Mg2Zr2Ta (I4/mmm)

This crystal was derived from Mg2Zr2Ti (I4/mmm) by replacing Ti by Ta.

How was it computed?
PBEsol: plane-wave DFT (VASP), gave the structure
PET-OMat-S: machine-learned potential, relaxed for itself
r2SCAN: meta-GGA DFT (VASP), at the PBEsol geometry

Computing times, on virtual CPUs of a shared AMD EPYC server
Method | k-points | One run
PBEsol (VASP) | 12×12×12 | 2.1 min on 2 CPUs
r2SCAN (VASP) | 12×12×12 | 5.3 min on 2 CPUs
PET-OMat-S | n/a | under 1 s on 1 CPU
One run is the wall time to compute the 5-atom cell from scratch, at fixed geometry with those k-points, plus any analysis of its bands, orbitals and charges, which differs between methods.

A machine-learned potential finds that this structure, once disturbed, distorts and gains at least 20 meV per atom. The density of states is a broadened average over interpolated bands, and can be 20% or more from the value at the Fermi level itself.

Where are the atoms?
The crystal is tetragonal (I4/mmm). Its primitive cell in extended XYZ format, in Å:
5
Lattice="0 -2.9863 0 -2.9863 0 0 1.4931 -1.4931 -11.8802" pbc="T T T"
Mg -1.493 -1.493 -7.166
Mg 0 -2.986 -4.714
Ta 0 0 0
Zr -1.493 -1.493 -2.197
Zr 0 -2.986 -9.683

What is known of its stability?
At 0 K, PET-OMat-S finds almost no stiffness against one strain. In PBEsol it is unstable against its elements.

What does the calculation predict?
Method | Formation energy (eV/atom) | Volume per atom (Å³) | Density of states at E_F (states/eV per atom)
PBEsol | 0.055 | 21.19 | 0.80
PET-OMat-S | 0.057 | 21.97 | n/a
r2SCAN | n/a | n/a | 0.70

It has no band gap in PBEsol, and the states at the Fermi level are mainly Zr d and Ta d.